Computed properties of CaFeAgSi2 (I-4m2)

CaFeAgSi2 was derived from CaRuPtSi2 (I-4m2) by replacing Ru by Fe, then replacing Pt by Ag.

Method
PBEsol: plane-wave DFT (VASP), gave the structure
PET-OMat-S: machine-learned potential, relaxed for itself
r2SCAN: meta-GGA DFT (GPAW), relaxed for itself

Computing times, on virtual CPUs of a shared Intel Xeon server
Method | k-points | One run
PBEsol (VASP) | 11×11×11 | not given
OFR2 (VASP) | 11×11×11 | not given
r2SCAN (GPAW) | 11×11×11 | 8.9 min on 8 CPUs
PET-OMat-S | n/a | under 1 s on 1 CPU
PBEsol+DMFT (w2dynamics) | 12×12×12 | not given
One run is the wall time to compute the 5-atom cell from scratch, at fixed geometry with those k-points, plus any analysis of its bands, orbitals and charges, which differs between methods. DMFT's k-points and times are for primitive cells, which can have fewer atoms, and one run covers its bands and all the iterations of its loop.

The density of states is a broadened average over interpolated bands, and can be 20% or more from the value at the Fermi level itself. Bulk CaFeAgSi2 was computed with parallel spins. At its relaxed geometry under PBEsol, the lower of two antiparallel starts ends about 60 meV per magnetic atom lower, so the moment, gap and stability given are not the ground state's.

Structure
data_CaFeAgSi2
_symmetry_space_group_name_H-M 'I-4m2'
_symmetry_Int_Tables_number 119
_cell_length_a 4.098
_cell_length_b 4.098
_cell_length_c 10.043
_cell_angle_alpha 90
_cell_angle_beta 90
_cell_angle_gamma 90
loop_
_atom_site_label
_atom_site_fract_x
_atom_site_fract_y
_atom_site_fract_z
Si1 0 0 0.3806
Ca1 0 0 0
Fe1 0.5 0 0.25
Ag1 0 0.5 0.25

Properties
Property | PBEsol | PET-OMat-S | r2SCAN
Formation energy (eV/atom) | −0.309 | −0.259 | n/a
Spin moment per atom (μB) | 0.39 | n/a | 0.60
Volume per atom (Å³) | 16.86 | 17.52 | n/a
Bulk modulus (GPa) | n/a | 86 | n/a
Density of states at E_F (states/eV per atom) | 0.72 | n/a | 0.55

It has no band gap in PBEsol, and the states at the Fermi level are mainly Fe d. Dynamical mean-field theory (PBEsol+DMFT in w2dynamics; U = 6.6 eV and J = 0.82 eV on Fe d) describes the paramagnet at 600 K. Such results depend on U and J. The paramagnet is a metal whose quasiparticles are damped, so its mass enhancement is rough. It has a mass enhancement of 2.6 and unscreened d moments of up to 1.4 μB.

Stability
At 0 K, PET-OMat-S finds no imaginary vibration in a supercell of 40 atoms.